Relaxed structures: TeBr3

In TeBr3, every Br atom was replaced by Cl or I. Each began in the structure of TeBr3, and the atoms and the lattice relaxed within its symmetry.

TeBr3 (Cm), relaxed in optB88-vdW (CP2K):
{"group": "Cm", "cell": {"a": 6.864, "b": 11.906, "c": 7.131, "beta": 108.62}, "sites": [["Br", "2a", 0.1719, 0, 0.7314], ["Br", "2a", 0.3382, 0, 0.2867], ["Br", "4b", 0.159, 0.3349, 0.71], ["Br", "4b", 0.3275, 0.3381, 0.274], ["Te", "4b", 0.003, 0.1226, 0.9994]]}

TeCl3 (Cm), relaxed in HSE06+D3 (VASP):
{"group": "Cm", "cell": {"a": 6.628, "b": 11.811, "c": 7.013, "beta": 109.21}, "sites": [["Cl", "2a", 0.1478, 0, 0.7442], ["Cl", "2a", 0.3142, 0, 0.2715], ["Cl", "4b", 0.1764, 0.3441, 0.7359], ["Cl", "4b", 0.3387, 0.3447, 0.2491], ["Te", "4b", 0.4985, 0.3833, 0.9996]]}

TeCl3 (Cm), relaxed in rVV10 (our DFT code):
{"group": "Cm", "cell": {"a": 6.412, "b": 11.53, "c": 6.729, "beta": 108.89}, "sites": [["Cl", "2a", 0.1634, 0, 0.7301], ["Cl", "2a", 0.3374, 0, 0.2818], ["Cl", "4b", 0.1584, 0.336, 0.7179], ["Cl", "4b", 0.3327, 0.338, 0.2696], ["Te", "4b", 0.0032, 0.123, 0.9991]]}

TeCl3 (Cm), relaxed in r2SCAN+D3(BJ) (our DFT code):
{"group": "Cm", "cell": {"a": 6.473, "b": 11.517, "c": 6.804, "beta": 108.88}, "sites": [["Cl", "2a", 0.1555, 0, 0.7349], ["Cl", "2a", 0.3258, 0, 0.2776], ["Cl", "4b", 0.167, 0.3406, 0.7254], ["Cl", "4b", 0.3364, 0.3416, 0.2617], ["Te", "4b", 0.0005, 0.1206, 0.9991]]}

TeCl3 (Cm), relaxed in optB88-vdW (CP2K):
{"group": "Cm", "cell": {"a": 6.425, "b": 11.607, "c": 6.719, "beta": 108.88}, "sites": [["Cl", "2a", 0.1643, 0, 0.7292], ["Cl", "2a", 0.3391, 0, 0.2813], ["Cl", "4b", 0.1566, 0.3345, 0.7158], ["Cl", "4b", 0.3323, 0.3371, 0.2724], ["Te", "4b", 0.004, 0.1236, 0.9991]]}

TeI3 (Cm), relaxed in HSE06+D3 (VASP):
{"group": "Cm", "cell": {"a": 7.573, "b": 12.67, "c": 7.988, "beta": 110.9}, "sites": [["I", "2a", 0.1879, 0.5, 0.6913], ["I", "2a", 0.3118, 0.5, 0.2256], ["I", "4b", 0.1875, 0.1582, 0.7592], ["I", "4b", 0.3155, 0.16, 0.294], ["Te", "4b", 0.0026, 0.1127, 0.9959]]}

TeI3 (Cm), relaxed in rVV10 (our DFT code):
{"group": "Cm", "cell": {"a": 7.423, "b": 12.438, "c": 7.728, "beta": 109.75}, "sites": [["I", "2a", 0.1663, 0.5, 0.694], ["I", "2a", 0.3092, 0.5, 0.2521], ["I", "4b", 0.1839, 0.1612, 0.7323], ["I", "4b", 0.3359, 0.1672, 0.3034], ["Te", "4b", 0.4978, 0.3806, 0.9987]]}

TeI3 (Cm), relaxed in r2SCAN+D3(BJ) (our DFT code):
{"group": "Cm", "cell": {"a": 7.449, "b": 12.489, "c": 7.811, "beta": 109.94}, "sites": [["I", "2a", 0.1757, 0.5, 0.6981], ["I", "2a", 0.317, 0.5, 0.2456], ["I", "4b", 0.1804, 0.1605, 0.742], ["I", "4b", 0.3279, 0.1635, 0.2953], ["Te", "4b", 0.0008, 0.116, 0.9983]]}

TeI3 (Cm), relaxed in optB88-vdW (CP2K):
{"group": "Cm", "cell": {"a": 7.548, "b": 12.7, "c": 7.925, "beta": 110.86}, "sites": [["I", "2a", 0.1749, 0.5, 0.6868], ["I", "2a", 0.3015, 0.5, 0.234], ["I", "4b", 0.1903, 0.1618, 0.7423], ["I", "4b", 0.3294, 0.1692, 0.3079], ["Te", "4b", 0.4975, 0.3809, 0.9969]]}

TeI3 (Cm), held on the lattice of TeBr3, relaxed in HSE06+D3 (VASP):
{"group": "Cm", "cell": {"a": 6.999, "b": 12.055, "c": 7.377, "beta": 109.1}, "sites": [["I", "2a", 0.1562, 0.5, 0.7006], ["I", "2a", 0.3147, 0.5, 0.2657], ["I", "4b", 0.1814, 0.1608, 0.7279], ["I", "4b", 0.3442, 0.1665, 0.2969], ["Te", "4b", 0.4943, 0.3817, 0.9995]]}

TeI3 (Cm), held on the lattice of TeBr3, relaxed in rVV10 (our DFT code):
{"group": "Cm", "cell": {"a": 6.827, "b": 11.799, "c": 7.111, "beta": 108.73}, "sites": [["I", "2a", 0.1331, 0.5, 0.7065], ["I", "2a", 0.313, 0.5, 0.2874], ["I", "4b", 0.1829, 0.1625, 0.7097], ["I", "4b", 0.365, 0.1689, 0.3005], ["Te", "4b", 0.4845, 0.3751, 0.0004]]}

TeI3 (Cm), held on the lattice of TeBr3, relaxed in r2SCAN+D3(BJ) (our DFT code):
{"group": "Cm", "cell": {"a": 6.856, "b": 11.81, "c": 7.187, "beta": 108.79}, "sites": [["I", "2a", 0.1454, 0.5, 0.7033], ["I", "2a", 0.3138, 0.5, 0.277], ["I", "4b", 0.1812, 0.1619, 0.7175], ["I", "4b", 0.3552, 0.1682, 0.2994], ["Te", "4b", 0.4894, 0.3779, 0.0004]]}

TeI3 (Cm), held on the lattice of TeBr3, relaxed in optB88-vdW (CP2K):
{"group": "Cm", "cell": {"a": 6.865, "b": 11.904, "c": 7.133, "beta": 108.69}, "sites": [["I", "2a", 0.1869, 0, 0.712], ["I", "2a", 0.3681, 0, 0.2926], ["I", "4b", 0.1341, 0.3307, 0.6992], ["I", "4b", 0.316, 0.3367, 0.2912], ["Te", "4b", 0.017, 0.1255, 0.9999]]}
